Relaxed structures: ScInO3

Films of ScInO3 were cut with (0001), (11-20) or (10-11) faces. Each has the bulk's composition, and bare surfaces. Indices refer to the conventional cell of the ordered crystal (R-3). On the hexagonal axes of the simpler crystal in which Sc and In aren't told apart, (0001) is of the type {0001} and (11-20) is of the type {11-20}. The in-plane lattice was held at the bulk's, and all atoms relaxed.

The (11-20) surface of ScInO3 (R-3), 10.7 Å film, relaxed in LDA:
40
Lattice="7.7912 0 0 -0.4136 5.6384 0 0 0 23.2064" pbc="T T F"
O 1.787 2.839 6.612
O 6.909 0.75 6.851
O 4.346 4.767 6.956
In 0.962 1.306 7.567
Sc 2.514 4.288 7.58
In 6.342 4.438 7.632
Sc 5.004 1.01 7.654
O 3.053 0.776 8.254
O 0.503 4.783 8.332
O 5.66 2.738 8.626
O 5.818 0.055 9.287
O 0.612 1.98 9.549
O 2.812 3.616 9.454
In 2.667 1.542 10.216
Sc 0.856 4.002 10.239
Sc 6.564 1.659 10.291
In 4.684 4.004 10.29
O 6.771 3.666 11
O 4.559 1.95 11.072
O 1.525 5.573 11.338
O 1.75 2.885 11.869
O 6.921 0.869 12.134
O 4.295 4.792 12.206
Sc 4.916 1.16 12.915
In 6.383 4.453 12.917
In 1.022 1.277 12.99
Sc 2.419 4.456 12.967
O 3.076 0.839 13.658
O 0.463 4.841 13.753
O 5.662 2.764 13.919
O 5.82 0.081 14.581
O 2.772 3.675 14.874
O 0.636 2.043 14.952
In 2.727 1.513 15.64
Sc 6.476 1.809 15.552
In 4.724 4.02 15.575
Sc 0.761 4.17 15.626
O 6.72 3.691 16.251
O 4.571 2.069 16.355
O 1.489 5.618 16.594

The (10-11) surface of ScInO3 (R-3), 13.2 Å film, relaxed in LDA:
30
Lattice="5.361 0 0 -2.6805 4.9777 0 0 0 25.7935" pbc="T T F"
O 1.747 2.044 6.616
In 0.009 1.279 7.097
O 1.279 4.823 7.423
Sc 2.53 3.268 7.879
O -0.892 2.755 8.222
O 0.823 0.216 8.786
Sc 0.002 4.502 9.01
O 1.525 3.043 9.569
In -0.023 1.597 10.137
O 3.413 0.84 10.432
O -0.78 3.525 10.887
In 2.675 2.766 11.323
O 1.084 1.285 11.884
Sc -0.007 4.856 12.213
O 1.832 4.104 12.7
O 3.529 1.67 13.093
Sc 0.007 0.918 13.58
O -1.084 4.489 13.91
In 2.686 3.008 14.471
O 0.78 2.249 14.907
O 1.948 4.934 15.361
In 0.023 4.177 15.656
O 3.836 2.731 16.224
Sc -0.002 1.272 16.784
O 1.857 0.58 17.007
O 0.892 3.019 17.571
Sc 2.831 2.506 17.915
O 4.082 0.95 18.37
In -0.009 4.494 18.697
O -1.747 3.73 19.177
